Relaxed structures: TiVO4

Films of TiVO4 with (110) faces were cut to different thicknesses. Each has the bulk's composition, and bare surfaces. Indices refer to the conventional cell of the ordered crystal (Pmma). On the tetragonal axes of the simpler crystal in which Ti and V aren't told apart, (110) is of the type {110}. The in-plane lattice was held at the bulk's, and all atoms relaxed.

TiVO4 (Pmma), spin-polarized, relaxed in PBEsol:
{"group": "Pmma", "cell": {"a": 3.784, "b": 3.704, "c": 9.366}, "sites": [["O", "2e", 0.25, 0, 0.3437], ["O", "2e", 0.25, 0, 0.9165], ["O", "2f", 0.25, 0.5, 0.1728], ["O", "2f", 0.25, 0.5, 0.583], ["Ti", "2e", 0.25, 0, 0.1259], ["V", "2f", 0.25, 0.5, 0.3822]]}

The (110) surface of TiVO4 (Pmma), 4.0 Å film, spin-polarized, relaxed in PBEsol:
18
Lattice="5.2952 0 0 0 9.3663 0 0 0 15.6469" pbc="T T F"
O 1.801 4.314 6.13
O 4.325 8.674 6.312
O 1.971 7.651 6.408
Ti 4.651 1.05 6.683
O 4.879 2.96 6.724
V 1.945 5.927 6.674
O 0.619 0.673 7.823
O 3.267 0.952 7.823
V 0.619 3.834 7.823
O 0.619 5.747 7.823
O 3.267 6.084 7.823
Ti 3.267 8.179 7.823
O 1.655 2.96 8.923
Ti 1.882 1.05 8.964
V 4.588 5.927 8.973
O 4.562 7.651 9.239
O 2.209 8.674 9.335
O 4.733 4.314 9.517

The (110) surface of TiVO4 (Pmma), 5.3 Å film, spin-polarized, relaxed in PBEsol:
24
Lattice="5.2952 0 0 0 9.3663 0 0 0 16.9704" pbc="T T F"
O 1.947 4.274 6.237
O 4.774 2.954 6.26
O 2.099 7.452 6.293
O 4.513 8.852 6.323
Ti 4.579 1.24 6.866
V 1.934 5.815 6.937
V 0.608 3.584 7.546
Ti 3.289 8.207 7.526
O 0.456 5.522 7.842
O 3.143 0.84 7.883
O 0.573 1.572 8.053
O 3.174 6.082 8.102
O 2.007 3.285 8.868
O 4.608 7.795 8.918
O 4.725 3.844 9.129
O 2.039 8.527 9.087
Ti 1.893 1.159 9.445
V 4.574 5.782 9.424
V 3.248 3.551 10.033
Ti 0.602 8.126 10.104
O 0.669 0.515 10.647
O 3.082 1.915 10.678
O 3.234 5.092 10.734
O 0.408 6.412 10.71

The (110) surface of TiVO4 (Pmma), 5.3 Å film, spin-polarized, relaxed in r2SCAN:
24
Lattice="5.2808 0 0 0 9.6273 0 0 0 16.9704" pbc="T T F"
O 4.888 2.956 6.18
O 2.084 4.619 6.158
O 2.209 7.662 6.319
O 4.571 9.195 6.352
Ti 4.569 1.319 6.889
V 1.936 6.032 6.979
Ti 3.325 8.517 7.529
V 0.576 3.702 7.578
O 0.388 5.686 7.749
O 3.048 0.856 7.811
O 0.486 1.649 8.181
O 3.044 6.214 8.258
O 2.124 3.414 8.713
O 4.682 7.979 8.789
O 4.78 3.941 9.221
O 2.12 8.771 9.159
Ti 1.842 1.11 9.441
V 4.591 5.926 9.393
V 3.232 3.595 9.991
Ti 0.598 8.309 10.082
O 0.596 0.433 10.618
O 2.959 1.965 10.652
O 3.083 5.008 10.812
O 0.28 6.671 10.79

The (110) surface of TiVO4 (Pmma), 6.6 Å film, spin-polarized, relaxed in PBEsol:
30
Lattice="5.2952 0 0 0 9.3663 0 0 0 18.2939" pbc="T T F"
O 2.279 4.923 5.581
O 5.187 2.796 6.29
O 2.022 7.666 6.357
O 4.631 8.692 6.567
V 1.865 5.954 6.72
Ti 4.557 1.115 6.8
O 2.893 0.858 7.489
O 0.449 5.315 7.63
Ti 3.237 8.147 7.686
V 0.494 3.374 7.885
O 3.12 6.119 7.949
O 0.256 1.386 8.272
Ti 1.915 1.081 9.147
O 1.915 3.107 9.147
O 4.562 3.848 9.147
V 4.562 5.814 9.147
O 4.562 7.711 9.147
O 1.915 8.568 9.147
O 3.573 1.386 10.022
O 0.71 6.119 10.345
V 3.336 3.374 10.408
Ti 0.592 8.147 10.607
O 3.38 5.315 10.664
O 0.936 0.858 10.805
Ti 4.567 1.115 11.494
V 1.964 5.954 11.574
O 4.493 8.692 11.727
O 1.807 7.666 11.937
O 3.937 2.796 12.003
O 1.55 4.923 12.713

The (110) surface of TiVO4 (Pmma), 6.6 Å film, spin-polarized, relaxed in r2SCAN:
30
Lattice="5.2808 0 0 0 9.6273 0 0 0 18.2939" pbc="T T F"
O 2.213 5.209 5.481
O 5.104 2.821 6.31
O 1.923 7.89 6.39
O 4.578 8.941 6.566
V 1.831 6.162 6.688
Ti 4.535 1.122 6.818
O 2.862 0.863 7.48
O 0.511 5.421 7.659
Ti 3.207 8.356 7.673
O 3.15 6.331 7.833
V 0.487 3.453 7.883
O 0.251 1.41 8.278
Ti 1.909 1.091 9.147
O 1.909 3.106 9.147
O 4.55 3.964 9.147
V 4.55 5.986 9.147
O 4.55 7.871 9.147
O 1.909 8.818 9.147
O 3.568 1.41 10.016
V 3.332 3.453 10.41
O 0.669 6.331 10.461
O 3.308 5.421 10.635
Ti 0.612 8.356 10.621
O 0.956 0.863 10.814
Ti 4.565 1.122 11.476
V 1.988 6.162 11.606
O 4.522 8.941 11.728
O 1.896 7.89 11.904
O 3.995 2.821 11.984
O 1.605 5.209 12.813

The (110) surface of TiVO4 (Pmma), 7.9 Å film, spin-polarized, relaxed in PBEsol:
36
Lattice="5.2952 0 0 0 9.3663 0 0 0 19.6173" pbc="T T F"
O 4.826 3.012 6.238
O 2.137 7.448 6.232
O 1.994 4.243 6.35
O 4.555 8.806 6.445
Ti 4.522 1.236 6.797
V 1.903 5.842 6.907
V 0.52 3.602 7.583
Ti 3.23 8.219 7.597
O 3.015 0.884 7.703
O 0.419 5.577 7.776
O 0.417 1.601 8.035
O 3.097 6.157 8.085
O 1.888 3.157 9.045
O 4.543 3.932 8.971
O 1.84 8.621 8.98
O 4.501 7.797 9.092
Ti 1.885 1.234 9.333
V 4.498 5.824 9.376
V 3.274 3.542 10.241
Ti 0.592 8.132 10.285
O 3.271 1.569 10.526
O 0.637 0.745 10.637
O 3.229 5.434 10.646
O 0.589 6.209 10.572
O 4.675 3.209 11.532
O 2.06 7.765 11.583
O 2.058 3.789 11.842
O 4.758 8.482 11.914
Ti 4.542 1.147 12.021
V 1.957 5.764 12.034
V 0.574 3.524 12.71
Ti 3.25 8.131 12.82
O 3.217 0.561 13.172
O 0.483 5.124 13.267
O 0.34 1.918 13.386
O 2.947 6.355 13.379
